Crystal record: Sr4Te3Se5 (P1)

Sr4Te3Se5 was built from SrSe2 (C2/c) by replacing 37.5% of the Se by Te in an ordered pattern.

How was it computed?
We optimised the atoms and lattice with plane-wave r2SCAN in our DFT code. We then ran the hybrid HSE06 (VASP) on the result. For comparison we relaxed it with PBEsol (our DFT code).

Computing times, on virtual CPUs of a shared AMD EPYC server
Method | k-points | One run
r2SCAN (our DFT code) | 6×3×3 | 4.4 min on 1 CPU
r2SCAN (VASP) | 6×3×3 | not given
PBEsol (our DFT code) | 6×3×3 | 2.2 min on 1 CPU
r2SCAN+D3(BJ) (VASP) | 6×3×3 | not given
M11-L (VASP) | 6×3×3 | not given
HSE06 (VASP) | 3×2×2 | not given
HSEsol (VASP) | 3×2×2 | not given
One run is the wall time to compute the 12-atom cell from scratch, at fixed geometry with those k-points, plus any analysis of its bands, orbitals and charges, which differs between methods.

Spin-orbit coupling is left out of the properties listed below, though the crystal holds Te.

Where are the atoms?
The crystal is triclinic (P1). Its primitive cell in extended XYZ format, in Å:
12
Lattice="-0.0087 4.8917 0.0009 -4.5208 0.0093 7.9279 5.4913 -0.0089 7.9018" pbc="T T T"
Te -0.401 4.275 12.137
Te -0.846 1.871 4.224
Te -3.149 3.021 8.244
Se 1.373 0.555 3.695
Se 1.856 3.001 11.603
Se -0.925 4.297 7.701
Se 4.011 1.862 7.649
Se 1.929 0.653 8.102
Sr 1.597 3.105 6.012
Sr -3.376 0.599 5.936
Sr -0.542 1.777 9.841
Sr 4.244 4.337 9.839

What does the calculation predict?
Method | Band gap (eV) | Formation energy (eV/atom) | Volume per atom (Å³) | Bulk modulus (GPa)
r2SCAN | 0.56 | −1.437 | 32.31 | n/a
HSE06 | 1.05 | n/a | n/a | n/a
PBEsol | 0.16 | −1.239 | 30.68 | 37

In r2SCAN the gap is direct in this ordered cell; the valence edge is mainly Se p and Te p; the conduction edge is mainly Se p and Te p.

What is known of its stability?
At 0 K, PBEsol finds no imaginary vibration at the zone centre. Its r2SCAN energy of mixing from SrSe2 and SrTe2 in the C2/c structure is +18 meV/atom.